Relaxed structures: Ta4NbW11

One point defect at a time was put into Ta4NbW11: Ta vacancy (next to 8 W); W vacancy (site 1 of 7); W vacancy (site 3 of 7). The perfect cell has 32 atoms. Its lattice was held, and the atoms relaxed.

Ta4NbW11 (P-4m2), relaxed in PBEsol:
{"group": "P-4m2", "cell": {"a": 4.504, "c": 12.74}, "sites": [["Nb", "1a", 0, 0, 0], ["Ta", "2g", 0, 0.5, 0.3756], ["Ta", "2g", 0, 0.5, 0.8735], ["W", "1b", 0.5, 0.5, 0], ["W", "1c", 0.5, 0.5, 0.5], ["W", "1d", 0, 0, 0.5], ["W", "2e", 0, 0, 0.2508], ["W", "2f", 0.5, 0.5, 0.251], ["W", "2g", 0, 0.5, 0.1268], ["W", "2g", 0, 0.5, 0.6243]]}

A neutral Ta vacancy (next to 8 W) in Ta4NbW11 (P-4m2), 32-atom cell, relaxed in r2SCAN:
31
Lattice="-4.5277 4.5277 0 -4.5277 -4.5277 0 4.5277 0 12.8066" pbc="T T T"
W -2.264 -2.259 0.014
Nb -4.524 0 0.017
Nb -0.004 0 0.017
W -2.264 2.259 0.014
W -2.264 0 1.637
Ta -4.528 -2.264 1.651
W -6.792 0 1.663
Ta -4.528 2.264 1.651
W -4.568 0 3.247
W 0.04 0 3.247
W -2.264 -2.3 3.252
W -2.264 2.3 3.252
W -4.528 -2.264 4.814
Ta -2.264 0 4.811
W -4.528 2.264 4.814
W -2.264 -2.306 6.359
W -4.562 0 6.365
W 0.034 0 6.365
W -2.264 2.306 6.359
Ta 0 -2.264 7.972
W -2.264 0 7.983
W 2.264 0 7.965
Ta 0 2.264 7.972
W -2.264 -2.26 9.576
W -4.524 0 9.582
W -0.004 0 9.582
W -2.264 2.26 9.576
W 0 -2.264 11.181
Ta -2.264 0 11.199
Ta 2.264 0 11.161
W 0 2.264 11.181

A neutral Ta vacancy (next to 8 W) in Ta4NbW11 (P-4m2), 32-atom cell, relaxed in PBEsol:
31
Lattice="-4.5044 4.5044 0 -4.5044 -4.5044 0 4.5044 0 12.7399" pbc="T T T"
W -2.252 -2.248 0.014
Nb -4.501 0 0.017
Nb -0.003 0 0.017
W -2.252 2.248 0.014
Ta -4.504 -2.252 1.638
W -6.757 0 1.649
W -2.252 0 1.633
Ta -4.504 2.252 1.638
W -2.252 -2.288 3.233
W -4.543 0 3.229
W 0.039 0 3.229
W -2.252 2.288 3.233
W -4.504 -2.252 4.788
Ta -2.252 0 4.786
W -4.504 2.252 4.788
W -2.252 -2.294 6.327
W -4.539 0 6.332
W 0.035 0 6.332
W -2.252 2.294 6.327
Ta 0 -2.252 7.932
W -2.252 0 7.936
W 2.252 0 7.925
Ta 0 2.252 7.932
W -2.252 -2.249 9.528
W -4.502 0 9.534
W -0.003 0 9.534
W -2.252 2.249 9.528
W 0 -2.252 11.126
Ta -2.252 0 11.141
Ta 2.252 0 11.108
W 0 2.252 11.126

A neutral W vacancy (site 1 of 7) in Ta4NbW11 (P-4m2), 32-atom cell, relaxed in r2SCAN:
{"group": "I-42m", "cell": {"a": 6.403, "c": 25.613}, "sites": [["Nb", "4c", 0, 0.5, 0], ["Ta", "8i", 0.2395, 0.2395, 0.939], ["Ta", "8i", 0.2495, 0.2495, 0.6879], ["W", "2b", 0, 0, 0.5], ["W", "4d", 0, 0.5, 0.25], ["W", "4e", 0, 0, 0.1258], ["W", "4e", 0, 0, 0.2498], ["W", "4e", 0, 0, 0.375], ["W", "8h", 0, 0.5, 0.125], ["W", "8i", 0.2443, 0.2443, 0.5645], ["W", "8i", 0.2496, 0.2496, 0.8127]]}

A neutral W vacancy (site 1 of 7) in Ta4NbW11 (P-4m2), 32-atom cell, relaxed in PBEsol:
{"group": "I-42m", "cell": {"a": 6.37, "c": 25.48}, "sites": [["Nb", "4c", 0, 0.5, 0], ["Ta", "8i", 0.2404, 0.2404, 0.939], ["Ta", "8i", 0.2496, 0.2496, 0.6879], ["W", "2b", 0, 0, 0.5], ["W", "4d", 0, 0.5, 0.25], ["W", "4e", 0, 0, 0.1257], ["W", "4e", 0, 0, 0.2498], ["W", "4e", 0, 0, 0.3752], ["W", "8h", 0, 0.5, 0.1249], ["W", "8i", 0.245, 0.245, 0.5643], ["W", "8i", 0.2496, 0.2496, 0.8127]]}

A neutral W vacancy (site 3 of 7) in Ta4NbW11 (P-4m2), 32-atom cell, relaxed in r2SCAN:
31
Lattice="-4.5277 4.5277 0 -4.5277 -4.5277 0 4.5277 0 12.8066" pbc="T T T"
Nb -8.957 0 0.064
Nb -4.627 0 0.064
Ta -4.528 -2.264 1.638
W -2.264 0 1.621
Ta -4.528 2.264 1.638
W -2.264 -2.302 3.18
W -4.508 0 3.214
W -0.02 0 3.214
W -2.264 2.302 3.18
W -4.528 -2.264 4.806
Ta -6.792 0 4.786
Ta -2.264 0 4.809
W -4.528 2.264 4.806
W -2.264 -2.268 6.39
W -4.528 0 6.397
W 0 0 6.397
W -2.264 2.268 6.39
Ta 0 -2.264 7.995
W -2.264 0 8.005
W 2.264 0 7.976
Ta 0 2.264 7.995
W -2.264 -2.273 9.59
W -4.522 0 9.607
W -0.006 0 9.607
W -2.264 2.273 9.59
W 0 -2.264 11.191
Ta -2.264 0 11.168
Ta 2.264 0 11.185
W 0 2.264 11.191
W 2.264 -2.224 12.794
W 2.264 2.224 12.794

A neutral W vacancy (site 3 of 7) in Ta4NbW11 (P-4m2), 32-atom cell, relaxed in PBEsol:
31
Lattice="-4.5044 4.5044 0 -4.5044 -4.5044 0 4.5044 0 12.7399" pbc="T T T"
Nb -8.921 0 0.058
Nb -4.592 0 0.058
Ta -4.504 -2.252 1.625
W -2.252 0 1.61
Ta -4.504 2.252 1.625
W -2.252 -2.286 3.164
W -4.489 0 3.194
W -0.015 0 3.194
W -2.252 2.286 3.164
W -4.504 -2.252 4.78
Ta -6.757 0 4.761
Ta -2.252 0 4.778
W -4.504 2.252 4.78
W -2.252 -2.257 6.358
W -4.505 0 6.364
W 0.001 0 6.364
W -2.252 2.257 6.358
W 2.252 0 7.937
Ta 0 -2.252 7.955
W -2.252 0 7.962
Ta 0 2.252 7.955
W -2.252 -2.259 9.542
W -2.252 2.259 9.542
W -4.499 0 9.557
W -0.005 0 9.557
W 0 -2.252 11.136
Ta -2.252 0 11.114
Ta 2.252 0 11.134
W 0 2.252 11.136
W 2.252 -2.218 12.732
W 2.252 2.218 12.732
